Relaxed structures from a DFT study of Ni on B's site in BP (F-43m)

They can include metastable forms and reference structures, such as a clean host or a free molecule. Learned potentials proposed many of the starting structures, and made any amorphous part.

A periodic cell (B26NiP27, charge -1), relaxed in r2SCAN:
54
Lattice="-6.8043 0 6.8043 0 6.8043 6.8043 -6.8043 6.8043 0" pbc="T T T"
B -4.535 2.265 2.27
B -6.8 4.534 2.299
B -9.064 6.805 2.294
B -4.546 6.805 2.29
B -6.809 9.074 2.295
P -3.401 3.404 3.407
P -5.665 5.667 3.426
P -7.943 7.943 3.426
B -9.075 4.534 4.539
B -4.529 4.534 4.565
B -6.803 6.806 4.559
B -9.077 9.078 4.565
P -5.685 3.391 5.668
P -7.944 5.668 5.675
P -3.383 5.688 5.67
P -10.223 7.924 5.67
P -5.663 7.944 5.675
P -7.921 10.221 5.668
B -4.575 2.235 6.805
B -6.808 4.533 6.816
B -9.081 6.801 6.816
B -4.526 6.81 6.816
B -6.799 9.079 6.816
B -9.031 11.377 6.805
P -7.943 3.391 7.935
P -10.226 5.667 7.934
P -5.669 5.673 7.935
P -7.938 7.938 7.935
P -3.38 7.944 7.934
P -10.205 10.208 7.936
P -5.664 10.221 7.936
P -12.504 7.928 8.037
P -7.911 12.484 8.046
B -9.072 4.542 9.074
B -4.535 4.536 9.073
B -6.803 6.806 9.079
B -9.073 9.074 9.073
P -7.937 5.672 10.21
P -10.211 7.936 10.196
P -5.67 7.939 10.21
P -12.478 10.201 10.196
P -7.934 10.212 10.197
P -10.202 12.479 10.198
B -9.092 6.829 11.311
B -11.336 9.077 11.343
B -6.826 9.1 11.308
B -13.585 11.316 11.309
B -11.318 13.586 11.311
P -8.028 8.049 12.391
P -12.381 12.369 12.391
P -10.206 10.208 12.484
Ni -6.811 6.799 13.495
B -9.086 9.095 13.588
B -11.324 11.321 13.588

A periodic cell (B26NiP27, charge -1, atomic moments summing to 1.4 μB), relaxed in r2SCAN:
54
Lattice="-6.8043 0 6.8043 0 6.8043 6.8043 -6.8043 6.8043 0" pbc="T T T"
B -2.305 2.309 0.007
B -4.498 4.498 0.007
B -4.545 2.26 2.286
P -3.401 3.403 3.405
P -5.674 5.675 3.388
P -7.934 7.936 3.388
B -6.829 2.295 4.538
B -9.071 4.537 4.542
B -4.542 4.544 4.542
B -11.317 6.781 4.537
B -6.804 6.806 4.539
B -9.066 9.067 4.542
B -4.536 9.073 4.542
B -6.778 11.315 4.538
P -5.675 3.406 5.668
P -7.937 5.673 5.669
P -3.402 5.676 5.669
P -10.205 7.935 5.669
P -5.67 7.938 5.669
P -7.932 10.205 5.668
B -4.527 2.28 6.807
B -6.805 4.541 6.816
B -9.07 6.804 6.816
B -4.537 6.807 6.816
B -6.803 9.07 6.816
B -9.08 11.331 6.807
P -7.94 3.404 7.94
P -10.207 5.669 7.94
P -5.671 5.674 7.946
P -7.936 7.937 7.945
P -3.4 7.942 7.94
P -10.206 10.208 7.932
P -5.668 10.207 7.94
P -12.444 7.975 7.969
P -7.967 12.44 7.969
B -9.063 4.547 9.091
B -11.341 6.814 9.074
B -6.804 6.805 9.094
B -13.598 9.075 9.075
B -9.074 9.075 9.081
B -11.338 11.34 9.081
B -6.813 11.34 9.075
B -9.07 13.601 9.074
P -7.931 5.677 10.234
P -10.214 7.934 10.199
P -5.677 7.933 10.234
P -12.48 10.199 10.198
P -7.931 10.216 10.198
P -10.198 12.481 10.199
B -9.095 6.829 11.342
P -8.061 8.07 12.431
P -12.351 12.345 12.432
P -10.206 10.207 12.479
Ni -6.804 6.806 13.469

A periodic cell (B26NiP27, charge +1), relaxed in r2SCAN:
54
Lattice="-6.8043 0 6.8043 0 6.8043 6.8043 -6.8043 6.8043 0" pbc="T T T"
B -2.345 2.329 0.033
B -4.477 4.46 0.033
B -0.016 2.257 2.241
B -4.552 6.785 2.24
B -2.265 4.541 2.301
P -3.411 3.394 3.408
P -5.684 5.667 3.384
P -7.942 7.926 3.384
B -4.555 4.537 4.528
B -11.328 6.786 4.541
B -6.814 6.796 4.525
B -2.298 6.806 4.543
B -9.072 9.056 4.527
B -4.551 9.059 4.532
B -6.794 11.303 4.539
P -5.692 3.415 5.66
P -7.944 5.668 5.661
P -3.43 5.672 5.662
P -10.197 7.92 5.661
P -5.683 7.925 5.661
P -7.935 10.178 5.66
B -4.542 2.267 6.753
B -6.819 4.54 6.809
B -2.281 4.522 6.755
B -9.073 6.792 6.809
B -4.555 6.801 6.81
B -6.808 9.053 6.81
P -7.955 3.417 7.94
P -10.194 5.655 7.94
P -5.686 5.67 7.94
P -7.941 7.922 7.939
P -3.433 7.939 7.941
P -12.451 7.968 7.947
P -10.216 10.199 7.938
P -5.672 10.175 7.94
P -7.979 12.431 7.947
B -2.27 6.808 9.044
B -6.806 11.337 9.045
B -4.546 4.528 9.063
B -6.813 6.797 9.092
B -9.081 9.065 9.062
B -4.557 9.052 9.105
P -7.931 5.674 10.238
P -10.224 7.94 10.19
P -5.696 7.919 10.238
P -12.477 10.183 10.185
P -7.955 10.215 10.184
P -10.206 12.456 10.189
B -6.834 9.095 11.342
B -9.076 11.338 11.336
P -8.12 8.117 12.464
P -10.216 10.198 12.46
P -12.312 12.28 12.463
Ni -6.81 6.8 13.365

A periodic cell (B26NiP27, charge +1, atomic moments summing to 1.4 μB), relaxed in r2SCAN:
54
Lattice="-6.8043 0 6.8043 0 6.8043 6.8043 -6.8043 6.8043 0" pbc="T T T"
B -2.28 0.018 2.287
B -4.533 2.27 2.267
B -0.014 2.286 2.289
B -6.789 4.521 2.289
B -2.27 4.536 2.267
B -4.523 6.788 2.287
P -3.401 3.403 3.402
P -5.671 5.672 3.416
P -7.936 7.939 3.416
B -4.525 0.011 4.518
B -6.796 2.284 4.517
B -9.073 4.535 4.542
B -4.534 4.536 4.543
B -0.007 4.523 4.517
B -6.804 6.805 4.546
B -2.278 6.795 4.518
B -9.074 9.074 4.543
B -4.535 9.075 4.542
P -5.678 3.409 5.668
P -7.939 5.671 5.671
P -3.405 5.68 5.668
P -10.202 7.931 5.668
P -5.668 7.94 5.671
P -7.929 10.202 5.667
B -9.085 2.285 6.798
B -4.539 2.267 6.779
B -6.805 4.54 6.808
B -2.263 4.539 6.779
B -9.073 6.802 6.809
B -4.535 6.809 6.809
B -6.802 9.071 6.808
P -7.939 3.405 7.93
P -10.207 5.668 7.929
P -5.672 5.676 7.932
P -7.935 7.935 7.932
P -3.4 7.943 7.929
P -5.668 10.205 7.93
P -10.206 10.208 7.958
P -12.41 8.011 8.052
P -8.002 12.404 8.052
B -4.542 4.544 9.073
B -6.804 6.806 9.072
B -9.065 9.067 9.072
P -7.936 5.671 10.196
P -10.202 7.947 10.21
P -5.671 7.939 10.196
P -12.469 10.211 10.209
P -7.943 10.204 10.209
P -10.21 12.468 10.21
P -8.025 8.036 12.39
P -12.387 12.379 12.39
P -10.206 10.207 12.48
Ni -6.804 6.805 13.594
B -11.327 11.325 13.603

A periodic cell (B26NiP27, charge -3), relaxed in r2SCAN:
54
Lattice="-6.8043 0 6.8043 0 6.8043 6.8043 -6.8043 6.8043 0" pbc="T T T"
B -4.537 2.268 2.273
B -9.062 6.779 2.283
P -3.395 3.41 3.401
P -5.669 5.682 3.386
P -7.927 7.941 3.386
B -9.072 4.537 4.548
B -4.535 4.549 4.548
B -6.798 6.811 4.546
B -9.062 9.071 4.549
P -5.661 3.395 5.675
P -7.935 5.675 5.672
P -3.379 5.679 5.673
P -10.221 7.948 5.675
P -5.661 7.948 5.675
P -7.931 10.225 5.671
Ni -6.761 0.038 6.778
B -6.796 4.538 6.817
B -9.074 6.813 6.816
B -4.525 6.809 6.817
B -6.801 9.081 6.817
B -9.066 11.342 6.85
B -11.309 9.111 6.853
P -7.925 3.385 7.938
P -10.228 5.685 7.939
P -5.66 5.674 7.948
P -7.937 7.948 7.947
P -3.374 7.94 7.94
P -10.188 10.226 7.929
P -5.67 10.233 7.939
P -12.419 8.001 7.995
P -7.938 12.467 7.966
B -9.057 4.553 9.07
B -11.329 6.846 9.099
B -6.798 6.811 9.091
B -13.569 9.086 9.096
B -9.069 9.083 9.096
B -11.329 11.346 9.096
B -6.829 11.348 9.087
P -7.932 5.676 10.229
P -10.199 7.926 10.218
P -5.665 7.944 10.229
P -12.487 10.215 10.216
P -7.916 10.21 10.214
P -10.201 12.499 10.212
B -9.078 6.851 11.346
B -6.837 9.088 11.348
B -13.568 11.329 11.347
B -11.33 13.573 11.343
B -11.329 9.085 11.355
P -7.973 7.991 12.442
P -12.428 12.428 12.438
P -10.2 10.213 12.5
B -9.066 9.079 13.587
B -11.337 11.343 13.587

A periodic cell (B26NiP27, charge -2, atomic moments summing to 0.7 μB), relaxed in r2SCAN:
54
Lattice="-6.8043 0 6.8043 0 6.8043 6.8043 -6.8043 6.8043 0" pbc="T T T"
B -6.817 4.535 2.29
B -9.069 6.789 2.289
B -4.539 6.822 2.288
B -6.79 9.075 2.289
P -3.401 3.403 3.399
P -5.67 5.672 3.402
P -7.937 7.939 3.402
B -9.075 4.534 4.542
B -6.804 6.806 4.549
B -4.534 4.539 4.553
B -9.073 9.072 4.553
P -5.677 3.391 5.668
P -7.941 5.669 5.671
P -3.385 5.679 5.67
P -10.222 7.932 5.67
P -5.666 7.942 5.671
P -7.93 10.22 5.668
B -6.805 4.533 6.815
B -9.078 6.804 6.815
B -4.529 6.807 6.815
B -11.351 9.067 6.828
B -6.802 9.078 6.815
B -9.061 11.348 6.828
P -7.937 3.386 7.935
P -10.228 5.673 7.934
P -5.668 5.671 7.94
P -7.939 7.94 7.94
P -3.379 7.938 7.934
P -10.206 10.208 7.927
P -5.67 10.225 7.935
P -12.474 7.95 8.004
P -7.939 12.464 8.006
B -9.068 4.544 9.071
B -6.804 6.806 9.084
B -9.074 9.076 9.082
B -4.54 9.067 9.071
B -11.338 11.339 9.082
P -7.938 5.671 10.216
P -10.209 7.928 10.201
P -5.669 7.94 10.216
P -12.485 10.205 10.201
P -7.926 10.21 10.202
P -10.203 12.487 10.201
B -9.089 6.836 11.324
B -11.336 9.077 11.346
B -6.831 9.095 11.324
B -13.58 11.321 11.324
B -11.322 13.579 11.324
P -8.017 8.03 12.402
P -12.394 12.386 12.402
P -10.206 10.207 12.486
Ni -6.805 6.804 13.512
B -9.082 9.088 13.588
B -11.329 11.327 13.588

A periodic cell (B26NiP27, atomic moments summing to 0.7 μB), relaxed in r2SCAN:
54
Lattice="-6.8043 0 6.8043 0 6.8043 6.8043 -6.8043 6.8043 0" pbc="T T T"
B -2.307 2.32 0.014
B -4.488 4.496 0.015
B -4.537 2.266 2.294
B -6.794 4.542 2.277
B -2.257 4.55 2.294
B -9.061 6.816 2.275
B -4.538 6.805 2.275
B -6.805 9.077 2.278
P -3.397 3.408 3.416
P -5.666 5.676 3.414
P -7.933 7.943 3.413
B -6.82 2.303 4.529
B -9.068 4.543 4.545
B -11.312 6.794 4.532
B -4.533 9.076 4.544
B -4.533 4.544 4.555
B -6.799 6.811 4.552
B -9.065 9.076 4.555
P -5.68 3.412 5.673
P -7.935 5.676 5.677
P -3.398 5.689 5.675
P -10.2 7.931 5.675
P -5.664 7.944 5.678
P -7.919 10.208 5.674
B -4.548 2.26 6.787
B -6.804 4.545 6.822
B -2.244 4.558 6.787
B -9.067 6.805 6.822
B -4.532 6.814 6.822
B -6.796 9.075 6.822
P -7.941 3.413 7.946
P -10.2 5.669 7.945
P -5.669 5.681 7.945
P -7.93 7.939 7.946
P -3.399 7.951 7.946
P -10.201 10.214 7.946
P -5.659 10.206 7.946
P -12.463 7.959 8.005
P -7.937 12.467 8.003
B -6.8 6.809 9.094
B -9.067 9.079 9.076
B -11.337 11.346 9.076
P -7.925 5.682 10.233
P -10.208 7.946 10.202
P -5.674 7.938 10.232
P -12.47 10.202 10.2
P -7.935 10.223 10.2
P -10.195 12.477 10.202
B -9.091 6.826 11.336
B -13.584 11.318 11.335
P -8.069 8.094 12.432
P -12.334 12.331 12.433
P -10.203 10.211 12.482
Ni -6.798 6.814 13.444

A periodic cell (B26NiP27, atomic moments summing to 2.1 μB), relaxed in r2SCAN:
54
Lattice="-6.8043 0 6.8043 0 6.8043 6.8043 -6.8043 6.8043 0" pbc="T T T"
Ni -6.804 6.805 0.028
B -2.286 0.006 2.288
B -0.001 2.289 2.288
B -6.802 4.518 2.288
B -4.517 6.801 2.288
P -3.401 3.403 3.395
P -5.673 5.674 3.396
P -7.934 7.937 3.396
B -4.527 0.003 4.528
B -6.803 2.279 4.529
B -9.072 4.535 4.544
B -4.537 4.54 4.536
B 0 4.527 4.529
B -6.804 6.805 4.539
B -2.276 6.803 4.528
B -9.07 9.071 4.536
B -4.535 9.075 4.543
P -5.671 3.406 5.665
P -7.938 5.672 5.667
P -3.403 5.673 5.665
P -10.204 7.938 5.665
P -5.67 7.939 5.667
P -7.936 10.205 5.665
B -4.514 2.292 6.799
B -6.803 4.539 6.807
B -2.289 4.515 6.799
B -9.072 6.805 6.807
B -4.536 6.805 6.807
B -6.805 9.072 6.807
P -7.936 3.401 7.928
P -10.209 5.672 7.928
P -5.67 5.673 7.934
P -7.937 7.937 7.934
P -3.399 7.939 7.928
P -10.206 10.208 7.941
P -5.672 10.209 7.928
P -12.387 8.031 8.024
P -8.025 12.384 8.024
B -9.071 4.538 9.069
B -4.539 4.541 9.079
B -6.804 6.805 9.075
B -9.068 9.07 9.079
B -4.536 9.073 9.069
P -7.937 5.671 10.201
P -10.201 7.939 10.21
P -5.67 7.94 10.201
P -12.476 10.213 10.209
P -7.936 10.202 10.209
P -10.21 12.476 10.21
P -8.008 8.013 12.401
P -12.404 12.402 12.401
P -10.206 10.207 12.479
B -9.081 9.084 13.602
B -11.33 11.331 13.602

A periodic cell (B63NiP64, charge -1), relaxed in r2SCAN:
128
Lattice="-9.0723 0 9.0723 0 9.0723 9.0723 -9.0723 9.0723 0" pbc="T T T"
B -2.224 0.01 2.229
B -4.544 6.807 2.262
P -3.402 3.4 3.397
P -5.673 5.669 3.398
P -7.93 7.942 3.398
P -10.194 10.217 3.395
B -4.541 4.529 4.535
B -6.805 6.804 4.537
B -2.27 6.805 4.534
B -9.07 9.07 4.533
B -11.342 11.332 4.534
B -9.071 13.608 4.537
P -5.678 3.396 5.672
P -7.938 5.67 5.666
P -3.405 5.668 5.666
P -10.205 7.94 5.665
P -5.666 7.943 5.666
P -12.48 10.205 5.671
P -7.936 10.207 5.665
P -10.208 12.471 5.666
B -6.811 4.532 6.809
B -9.073 6.803 6.802
B -4.533 6.805 6.805
B -11.344 9.067 6.803
B -6.803 9.071 6.802
B -13.624 11.326 6.811
B -9.073 11.333 6.801
B -11.348 13.594 6.801
B -6.802 13.601 6.798
B -9.069 15.818 6.76
P -7.949 3.396 7.94
P -10.209 5.672 7.934
P -5.668 5.671 7.935
P -12.483 7.938 7.937
P -7.937 7.939 7.935
P -3.39 7.947 7.927
P -10.209 10.204 7.936
P -5.666 10.206 7.933
P -12.484 12.468 7.936
P -7.936 12.468 7.932
P -10.208 14.723 7.925
P -14.77 10.199 7.953
Ni -9 0.095 9.002
B -9.076 4.537 9.073
B -4.528 4.543 9.072
B -11.345 6.802 9.07
B -6.802 6.803 9.071
B -13.622 9.065 9.075
B -9.073 9.068 9.071
B -4.528 9.071 9.067
B -11.347 11.333 9.071
B -6.802 11.334 9.07
B -15.87 11.362 9.091
B -9.072 13.593 9.068
B -6.787 15.826 9.06
B -11.321 15.873 9.061
P -10.207 3.4 10.203
P -12.481 5.671 10.204
P -7.939 5.673 10.204
P -14.764 7.94 10.204
P -10.21 7.938 10.204
P -5.665 7.942 10.2
P -12.483 10.203 10.204
P -7.938 10.205 10.203
P -3.387 10.214 10.187
P -14.735 12.49 10.207
P -10.208 12.468 10.202
P -5.665 12.47 10.202
P -12.466 14.746 10.196
P -7.93 14.722 10.203
P -10.163 16.96 10.192
P -16.949 10.286 10.342
B -11.34 4.535 11.335
B -6.801 4.545 11.344
B -9.075 6.803 11.339
B -4.525 6.808 11.331
B -11.346 9.069 11.339
B -6.803 9.068 11.339
B -13.609 11.341 11.341
B -9.073 11.334 11.34
B -4.531 11.33 11.334
B -11.337 13.61 11.334
B -6.803 13.593 11.341
B -9.062 15.861 11.338
B -15.851 9.092 11.378
B -18.123 11.393 11.386
P -10.211 5.671 12.474
P -12.482 7.941 12.473
P -7.942 7.94 12.472
P -14.728 10.203 12.489
P -10.209 10.204 12.47
P -5.671 10.207 12.472
P -17.01 12.501 12.494
P -12.473 12.477 12.468
P -7.939 12.47 12.476
P -10.198 14.742 12.468
P -14.735 14.75 12.469
P -12.457 17.014 12.457
B -6.807 6.8 13.603
B -13.609 9.085 13.605
B -9.079 9.066 13.61
B -4.535 9.073 13.603
B -15.872 11.342 13.609
B -11.343 11.341 13.601
B -6.814 11.327 13.615
B -13.606 13.61 13.605
B -9.076 13.616 13.596
B -11.334 15.878 13.598
P -10.212 7.938 14.746
P -12.491 10.205 14.719
P -14.741 12.473 14.74
P -10.21 12.497 14.72
P -17.013 14.717 14.716
P -12.474 14.75 14.734
P -14.755 17.006 14.746
P -7.959 10.205 14.754
B -11.373 9.095 15.838
B -9.099 11.375 15.846
B -6.842 9.062 15.9
B -13.607 11.341 15.871
B -11.345 13.616 15.868
B -13.613 15.873 15.875
P -10.316 10.289 16.917
P -12.491 12.497 17.006
P -14.73 14.722 17.008
P -17.014 16.849 16.98
B -11.373 11.381 18.116
B -13.613 13.608 18.136

A periodic cell (B63NiP64, charge +1), relaxed in r2SCAN:
128
Lattice="-9.0723 0 9.0723 0 9.0723 9.0723 -9.0723 9.0723 0" pbc="T T T"
B -2.274 0.026 2.272
B -2.26 4.513 2.257
B -9.062 6.816 2.273
B -4.522 6.789 2.268
B -6.719 9.055 2.349
B -9.066 11.331 2.289
P -3.401 3.394 3.396
P -5.667 5.666 3.401
P -7.924 7.935 3.424
P -10.2 10.204 3.416
B -4.536 0.019 4.533
B -4.536 4.527 4.534
B -0.007 4.539 4.538
B -11.336 6.809 4.535
B -6.799 6.789 4.547
B -2.27 6.791 4.524
B -9.066 9.067 4.545
B -4.537 9.066 4.531
B -11.339 11.341 4.54
B -6.798 11.338 4.543
P -5.671 3.394 5.67
P -7.939 5.66 5.675
P -3.405 5.667 5.666
P -10.202 7.937 5.675
P -5.671 7.937 5.669
P -12.469 10.207 5.673
P -7.936 10.208 5.675
P -10.205 12.476 5.673
B -2.354 9.064 6.714
B -6.797 0.027 6.796
B -6.811 4.514 6.81
B -2.267 4.539 6.803
B -13.607 6.809 6.805
B -9.07 6.795 6.806
B -4.546 6.792 6.8
B -11.336 9.069 6.806
B -6.805 9.067 6.804
B -13.602 11.341 6.804
B -9.071 11.341 6.806
B -4.547 11.339 6.795
P -7.951 3.371 7.944
P -10.205 5.661 7.935
P -5.679 5.662 7.936
P -12.468 7.937 7.939
P -7.939 7.935 7.937
P -3.42 7.94 7.921
P -14.726 10.205 7.942
P -10.204 10.207 7.938
P -5.676 10.208 7.932
P -12.469 12.476 7.938
P -7.94 12.479 7.936
P -10.205 14.748 7.937
Ni -9.076 0.186 9.064
B -9.071 4.519 9.069
B -4.531 4.539 9.063
B -15.872 6.819 9.081
B -11.336 6.795 9.069
B -6.808 6.796 9.069
B -2.269 6.821 9.057
B -13.598 9.067 9.076
B -9.072 9.069 9.07
B -4.545 9.068 9.064
B -15.854 11.33 9.077
B -11.337 11.341 9.072
B -6.807 11.341 9.068
B -2.299 11.343 9.053
B -9.072 13.615 9.071
B -4.544 13.614 9.072
P -10.197 3.371 10.188
P -12.465 5.659 10.201
P -7.941 5.662 10.201
P -14.718 7.934 10.218
P -10.206 7.935 10.2
P -5.678 7.938 10.199
P -12.467 10.207 10.205
P -7.94 10.208 10.199
P -3.414 10.206 10.192
P -14.726 12.481 10.218
P -10.204 12.478 10.202
P -5.674 12.477 10.2
P -12.478 14.745 10.207
P -7.939 14.746 10.204
P -10.242 16.974 10.255
P -16.847 10.202 10.369
B -9.074 6.796 11.334
B -4.539 6.809 11.334
B -11.338 9.066 11.336
B -6.807 9.071 11.334
B -13.598 11.337 11.343
B -9.071 11.341 11.335
B -4.54 11.339 11.334
B -15.875 13.608 11.34
B -11.334 13.618 11.333
B -6.804 13.61 11.337
P -10.207 5.66 12.462
P -12.472 7.935 12.47
P -7.943 7.938 12.462
P -14.704 10.207 12.511
P -10.209 10.208 12.462
P -5.676 10.209 12.465
P -16.997 12.481 12.488
P -12.471 12.484 12.468
P -7.94 12.477 12.467
P -14.741 14.744 12.473
P -10.206 14.745 12.476
P -12.481 17.003 12.478
B -6.808 6.809 13.603
B -9.078 9.068 13.595
B -11.346 11.339 13.594
B -6.806 11.34 13.601
B -13.608 13.613 13.607
B -9.069 13.614 13.598
P -10.22 7.941 14.72
P -12.516 10.208 14.696
P -7.947 10.206 14.725
P -14.746 12.484 14.743
P -10.216 12.487 14.716
P -17.008 14.746 14.735
P -12.474 14.746 14.739
P -14.735 17.003 14.731
B -9.088 11.345 15.839
B -9.086 6.822 15.874
B -15.882 13.62 15.879
B -11.344 13.608 15.869
P -10.376 10.231 16.834
P -12.496 12.487 16.995
P -14.739 14.746 17.005
P -16.959 16.975 16.972

A periodic cell (B63NiP64, atomic moments summing to 0.7 μB), relaxed in r2SCAN:
128
Lattice="-9.0723 0 9.0723 0 9.0723 9.0723 -9.0723 9.0723 0" pbc="T T T"
B -6.799 6.795 0.002
B -2.249 0.014 2.243
P -3.398 3.395 3.391
P -5.669 5.666 3.397
P -7.928 7.938 3.402
P -10.192 10.207 3.394
B -4.536 0.009 4.529
B -4.535 4.527 4.529
B -6.803 6.797 4.535
B -9.066 9.067 4.532
B -11.336 11.333 4.527
P -5.673 3.396 5.666
P -7.939 5.665 5.665
P -3.403 5.666 5.662
P -10.203 7.939 5.665
P -5.669 7.939 5.662
P -12.472 10.207 5.666
P -7.936 10.207 5.665
P -10.205 12.471 5.662
B -6.824 0.016 6.817
B -4.538 2.261 6.801
B -6.809 4.525 6.803
B -2.27 4.526 6.795
B -13.611 6.807 6.803
B -9.071 6.8 6.798
B -4.539 6.797 6.797
B -0.01 6.797 6.795
B -11.339 9.069 6.799
B -6.804 9.068 6.798
B -9.071 11.337 6.798
P -7.947 3.386 7.936
P -10.206 5.668 7.932
P -5.673 5.666 7.931
P -12.473 7.939 7.935
P -7.938 7.937 7.931
P -3.406 7.94 7.92
P -14.743 10.207 7.944
P -10.206 10.206 7.933
P -5.671 10.207 7.929
P -12.476 12.471 7.933
P -7.938 12.473 7.932
P -10.21 14.73 7.928
Ni -9.086 0.149 9.064
B -9.072 4.529 9.065
B -4.529 4.54 9.064
B -11.339 6.799 9.067
B -6.804 6.799 9.065
B -2.273 6.793 9.057
B -13.606 9.068 9.071
B -9.072 9.068 9.066
B -4.537 9.067 9.059
B -11.34 11.337 9.067
B -6.804 11.337 9.065
B -15.848 11.359 9.082
B -9.072 13.603 9.066
P -10.199 3.386 10.19
P -12.472 5.665 10.199
P -7.939 5.668 10.198
P -14.736 7.939 10.209
P -10.207 7.937 10.2
P -5.671 7.939 10.195
P -12.473 10.207 10.202
P -7.939 10.206 10.199
P -3.399 10.207 10.183
P -14.726 12.491 10.206
P -10.207 12.473 10.2
P -5.668 12.472 10.197
P -12.479 14.739 10.197
P -7.935 14.73 10.204
P -10.217 16.929 10.222
P -16.87 10.25 10.337
B -11.333 4.524 11.327
B -6.8 4.541 11.338
B -13.603 6.797 11.334
B -9.072 6.799 11.333
B -4.534 6.806 11.329
B -11.34 9.068 11.334
B -6.805 9.068 11.332
B -13.603 11.341 11.338
B -9.073 11.337 11.333
B -4.532 11.333 11.329
B -11.337 13.612 11.331
B -6.801 13.598 11.336
B -9.065 15.862 11.345
B -15.814 9.073 11.397
B -18.127 11.358 11.361
P -10.206 5.665 12.465
P -12.476 7.939 12.469
P -7.942 7.939 12.466
P -14.714 10.205 12.497
P -10.209 10.207 12.465
P -5.673 10.207 12.464
P -17.004 12.491 12.484
P -12.472 12.48 12.466
P -7.94 12.473 12.469
P -14.742 14.75 12.47
P -10.203 14.739 12.472
P -12.47 17.006 12.463
B -9.073 4.54 13.609
B -11.341 6.797 13.597
B -6.809 6.807 13.605
B -13.609 9.075 13.601
B -9.077 9.068 13.599
B -15.872 11.341 13.607
B -11.345 11.342 13.595
B -6.808 11.334 13.603
B -13.609 13.612 13.602
B -9.074 13.614 13.593
B -11.335 15.878 13.599
P -10.217 7.941 14.729
P -12.505 10.206 14.704
P -7.953 10.209 14.736
P -14.745 12.48 14.738
P -10.211 12.496 14.714
P -17.014 14.741 14.733
P -12.477 14.75 14.734
P -14.748 17.007 14.74
B -11.404 9.077 15.805
B -9.094 11.367 15.833
B -13.614 11.342 15.865
B -15.88 13.613 15.873
B -11.345 13.614 15.865
P -10.349 10.269 16.852
P -12.494 12.495 16.997
P -14.74 14.74 17.007
P -16.993 16.939 16.993
B -11.372 11.364 18.116
B -13.617 13.614 18.137

A periodic cell (B63NiP64, charge -1), relaxed in r2SCAN:
128
Lattice="-9.0723 0 9.0723 0 9.0723 9.0723 -9.0723 9.0723 0" pbc="T T T"
B -2.271 -0.001 2.272
P -3.404 3.402 3.4
P -5.674 5.671 3.399
P -7.938 7.941 3.401
P -10.205 10.212 3.403
B -2.271 2.267 4.537
B -4.54 4.536 4.536
B -6.808 6.806 4.536
B -9.074 9.074 4.535
P -5.677 3.398 5.672
P -7.941 5.669 5.67
P -3.402 5.671 5.669
P -10.208 7.94 5.668
P -5.67 7.939 5.668
P -12.481 10.205 5.669
P -7.938 10.207 5.668
P -10.206 12.475 5.667
B -4.548 2.26 6.81
B -6.811 4.534 6.807
B -2.269 4.535 6.805
B -9.075 6.805 6.803
B -4.537 6.807 6.806
B -11.345 9.072 6.802
B -6.804 9.074 6.803
B -9.073 11.341 6.801
P -7.947 3.396 7.94
P -10.209 5.669 7.936
P -5.672 5.67 7.938
P -12.48 7.937 7.936
P -7.939 7.939 7.936
P -3.398 7.943 7.934
P -14.765 10.193 7.941
P -10.208 10.206 7.936
P -5.668 10.207 7.935
P -12.479 12.471 7.937
P -7.938 12.474 7.935
P -10.2 14.744 7.929
Ni -18.066 9.085 9.013
B -6.811 2.273 9.081
B -9.076 4.536 9.072
B -4.535 4.54 9.072
B -11.344 6.805 9.069
B -6.806 6.806 9.071
B -2.26 6.808 9.069
B -13.617 9.07 9.07
B -9.074 9.073 9.071
B -4.535 9.074 9.069
B -11.343 11.339 9.07
B -6.804 11.341 9.068
B -9.073 13.608 9.067
P -10.21 3.403 10.206
P -12.481 5.67 10.202
P -7.94 5.669 10.204
P -14.76 7.938 10.196
P -10.209 7.937 10.204
P -5.669 7.94 10.203
P -12.48 10.204 10.202
P -7.938 10.208 10.204
P -3.4 10.21 10.2
P -14.738 12.479 10.203
P -10.206 12.474 10.201
P -5.669 12.476 10.202
P -12.47 14.743 10.199
P -7.935 14.744 10.196
P -10.233 16.992 10.243
P -16.986 10.286 10.315
B -11.342 4.541 11.336
B -6.805 4.537 11.338
B -13.617 6.81 11.332
B -9.073 6.805 11.337
B -4.529 6.808 11.334
B -11.343 9.073 11.336
B -6.805 9.072 11.338
B -13.61 11.341 11.338
B -9.075 11.339 11.338
B -4.538 11.339 11.337
B -11.338 13.611 11.335
B -6.809 13.608 11.336
B -9.071 15.875 11.338
B -15.866 9.086 11.361
B -18.139 11.382 11.38
P -10.207 5.67 12.473
P -12.478 7.938 12.471
P -7.938 7.937 12.473
P -14.733 10.204 12.482
P -10.208 10.205 12.473
P -5.671 10.205 12.474
P -17.018 12.492 12.489
P -12.473 12.475 12.468
P -7.94 12.473 12.473
P -14.739 14.743 12.466
P -10.203 14.741 12.471
P -12.473 17.018 12.471
B -9.067 4.534 13.6
B -11.34 6.809 13.606
B -6.801 6.799 13.6
B -13.609 9.076 13.606
B -9.075 9.069 13.607
B -4.529 9.067 13.597
B -15.877 11.343 13.605
B -11.342 11.342 13.603
B -6.812 11.334 13.611
B -13.607 13.609 13.603
B -9.075 13.613 13.603
B -11.338 15.88 13.6
P -10.202 7.936 14.746
P -12.483 10.204 14.729
P -14.742 12.471 14.739
P -10.206 12.482 14.73
P -17.015 14.717 14.716
P -12.471 14.744 14.736
P -14.727 17.01 14.721
P -7.945 10.196 14.751
B -18.127 15.826 15.826
B -15.857 18.12 15.845
B -11.359 9.084 15.857
B -13.607 11.343 15.872
B -9.084 11.35 15.866
B -15.874 13.604 15.868
B -11.342 13.609 15.871
B -13.607 15.873 15.869
P -16.933 16.876 16.906
P -10.293 10.275 16.966
P -12.486 12.487 17.013
P -14.724 14.72 17.009
B -11.367 11.37 18.13
B -13.604 13.605 18.133
B -15.846 15.833 18.118
